Relaxed structures: GaBNSb

Films of GaBNSb with (11-20) faces were cut to different thicknesses. Each has the bulk's composition, and bare surfaces. Indices refer to the conventional cell of the ordered crystal (P3m1). The in-plane lattice was held at the bulk's, and all atoms relaxed.

The (11-20) surface of GaBNSb (P3m1), 3.4 Å film, relaxed in PBEsol (VASP):
8
Lattice="5.8334 0 0 0 5.9695 0 0 0 14.7232" pbc="T T F"
Sb 5.197 2.736 6.019
Ga 2.828 2.736 6.959
B 0.394 1.244 7.362
N 1.789 1.244 7.361
B 0.394 4.228 7.362
N 1.789 4.228 7.362
Ga 2.828 5.721 7.764
Sb 5.197 5.721 8.705

The (11-20) surface of GaBNSb (P3m1), 5.2 Å film, relaxed in PBEsol (VASP):
12
Lattice="5.8334 0 0 0 5.9695 0 0 0 16.4464" pbc="T T F"
Sb 5.33 3.127 6.105
N 1.825 1.089 6.772
B 0.439 1.189 6.75
Ga 2.793 2.742 6.808
B 0.36 3.83 8.223
N 1.876 3.943 8.223
Ga 2.491 5.883 8.223
Sb 5.125 5.866 8.223
Ga 2.793 2.742 9.638
N 1.825 1.089 9.674
B 0.439 1.189 9.696
Sb 5.33 3.127 10.341

The (11-20) surface of GaBNSb (P3m1), 6.9 Å film, relaxed in PBEsol (VASP):
16
Lattice="5.8334 0 0 0 5.9695 0 0 0 18.1695" pbc="T T F"
Sb 5.344 3.111 5.968
B 0.442 1.278 6.859
Ga 2.89 2.758 6.927
N 1.831 1.157 6.987
B 0.355 3.857 8.048
N 1.888 3.943 8.177
Ga 2.506 5.865 8.28
Sb 5.161 5.889 8.265
Ga 2.506 2.88 9.89
Sb 5.161 2.904 9.905
N 1.888 0.959 9.993
B 0.355 0.873 10.121
N 1.831 4.142 11.183
Ga 2.89 5.742 11.242
B 0.442 4.262 11.31
Sb 5.344 0.126 12.202
